Relaxed structures: SnGeSiN4

Biaxial strain was applied to SnGeSiN4 in the (001) plane. Positive strain is tensile. Indices refer to the conventional cell of the ordered crystal (Cm). The atoms and the rest of the lattice relaxed, so that the only stress is the imposed one.

SnGeSiN4 (Cm), -1% biaxial strain in the (001) plane, relaxed in PBEsol (VASP):
{"group": "Cm", "cell": {"a": 10.096, "b": 5.879, "c": 5.902, "beta": 124.75}, "sites": [["Ge", "2a", 0.1251, 0, 0.8735], ["Ge", "2a", 0.493, 0, 0.4898], ["N", "2a", 0.3541, 0, 0.6024], ["N", "2a", 0.3606, 0, 0.1082], ["N", "2a", 0.3835, 0.5, 0.6269], ["N", "2a", 0.3906, 0.5, 0.1511], ["N", "4b", 0.1217, 0.2275, 0.6131], ["N", "4b", 0.1325, 0.2378, 0.1412], ["Si", "2a", 0.1255, 0, 0.3774], ["Si", "2a", 0.2572, 0.5, 0.2602], ["Sn", "4b", 0.3761, 0.2509, 0.8759]]}

SnGeSiN4 (Cm), -0.5% biaxial strain in the (001) plane, relaxed in PBEsol (VASP):
{"group": "Cm", "cell": {"a": 10.147, "b": 5.909, "c": 5.904, "beta": 124.94}, "sites": [["Ge", "2a", 0.1251, 0, 0.8737], ["Ge", "2a", 0.4931, 0, 0.4905], ["N", "2a", 0.3542, 0, 0.6028], ["N", "2a", 0.3606, 0, 0.1081], ["N", "2a", 0.3835, 0.5, 0.6272], ["N", "2a", 0.3903, 0.5, 0.1504], ["N", "4b", 0.1218, 0.2272, 0.6133], ["N", "4b", 0.1323, 0.2377, 0.1407], ["Si", "2a", 0.1256, 0, 0.3774], ["Si", "2a", 0.2572, 0.5, 0.2598], ["Sn", "4b", 0.3761, 0.2509, 0.8759]]}

SnGeSiN4 (Cm), +0.5% biaxial strain in the (001) plane, relaxed in PBEsol (VASP):
{"group": "Cm", "cell": {"a": 10.233, "b": 5.968, "c": 5.907, "beta": 125.16}, "sites": [["Ge", "2a", 0.0067, 0.5, 0.5053], ["Ge", "2a", 0.3747, 0.5, 0.6234], ["N", "2a", 0.1105, 0, 0.3698], ["N", "2a", 0.1163, 0, 0.8604], ["N", "2a", 0.1393, 0.5, 0.3866], ["N", "2a", 0.1456, 0.5, 0.895], ["N", "4b", 0.3681, 0.2627, 0.8758], ["N", "4b", 0.3779, 0.2734, 0.3696], ["Si", "2a", 0.2427, 0, 0.7446], ["Si", "2a", 0.3743, 0.5, 0.1263], ["Sn", "4b", 0.1239, 0.2491, 0.1239]]}

SnGeSiN4 (Cm), +1% biaxial strain in the (001) plane, relaxed in PBEsol (VASP):
{"group": "Cm", "cell": {"a": 10.223, "b": 5.998, "c": 5.909, "beta": 124.85}, "sites": [["Ge", "2a", 0.0067, 0.5, 0.5057], ["Ge", "2a", 0.3746, 0.5, 0.6234], ["N", "2a", 0.1109, 0, 0.3699], ["N", "2a", 0.1163, 0, 0.8606], ["N", "2a", 0.1393, 0.5, 0.3864], ["N", "2a", 0.1455, 0.5, 0.8952], ["N", "4b", 0.3683, 0.2629, 0.8757], ["N", "4b", 0.3777, 0.2738, 0.3694], ["Si", "2a", 0.2427, 0, 0.7442], ["Si", "2a", 0.3743, 0.5, 0.1263], ["Sn", "4b", 0.1239, 0.2491, 0.124]]}

SnGeSiN4 (Cm), +1% biaxial strain in the (001) plane, other dimensions held, relaxed in PBEsol (VASP):
{"group": "Cm", "cell": {"a": 10.255, "b": 5.998, "c": 5.925, "beta": 125.03}, "sites": [["Ge", "2a", 0.0069, 0.5, 0.5056], ["Ge", "2a", 0.3746, 0.5, 0.6233], ["N", "2a", 0.1107, 0, 0.3697], ["N", "2a", 0.1163, 0, 0.8607], ["N", "2a", 0.1393, 0.5, 0.3863], ["N", "2a", 0.1456, 0.5, 0.8953], ["N", "4b", 0.3683, 0.2629, 0.8759], ["N", "4b", 0.3776, 0.2738, 0.3694], ["Si", "2a", 0.2425, 0, 0.7443], ["Si", "2a", 0.3743, 0.5, 0.1264], ["Sn", "4b", 0.1239, 0.2491, 0.1239]]}
